Computed properties of RuPd3Co2Si3 (Amm2)

This crystal was derived from RuPd3Ni2Si3 (Amm2; itself made from PdNiSi by substitution) by replacing Ni by Co.

The geometry is from r2SCAN (our DFT code, 500 eV cutoff) under symmetry constraints. Single-point runs followed with PBEsol+SOC (VASP). Values from PBEsol (our DFT code) follow a separate relaxation.

Computing times, on virtual CPUs of a shared AMD EPYC server
Method | k-points | One run
r2SCAN (our DFT code) | 8×6×6 | 2.8 min on 1 CPU
PBEsol (our DFT code) | 8×6×6 | 1.7 min on 1 CPU
PBEsol+SOC (VASP) | 8×6×6 | not given
LAK (VASP) | 8×6×6 | not given
One run is the wall time to compute the 9-atom cell from scratch, at fixed geometry with those k-points, plus any analysis of its bands, orbitals and charges, which differs between methods.

r2SCAN tends to overstate a metal's moments. Bulk RuPd3Co2Si3 was computed with parallel spins. At its relaxed geometry under PBEsol, the lower of two antiparallel starts ends within 15 meV per magnetic atom, so the true order is left open. That test may not hold for r2SCAN, which finds much larger moments.

Property | Method and value
Formation energy (eV/atom) | r2SCAN gives −0.453, PBEsol gives −0.512
Spin moment per atom (μB) | r2SCAN gives 0.38, PBEsol gives 0.13, PBEsol+SOC gives 0.21
Volume per atom (Å³) | r2SCAN gives 13.19, PBEsol gives 12.75
Bulk modulus (GPa) | r2SCAN gives 186, PBEsol gives 211

It has no band gap in r2SCAN, and the states at the Fermi level are mainly Co d, Si p and Ru d. Local-orbital PBEsol in the program CP2K has no result, as it didn't converge within the allowed steps.

At 0 K, PBEsol finds no imaginary vibration at the zone centre.

The crystal is orthorhombic (Amm2). Its primitive cell in POSCAR format:
RuPd3Co2Si3
1.0
3.6228 0 0
0 5.2161 3.1413
0 -5.2161 3.1413
Si Co Ru Pd
3 2 1 3
Direct
0 0.664 0.3343
0 0.3343 0.664
0.5 0.9926 0.9926
0 0.2498 0.0012
0 0.0012 0.2498
0 0.7476 0.7476
0.5 0.6004 0.0273
0.5 0.0273 0.6004
0.5 0.3828 0.3828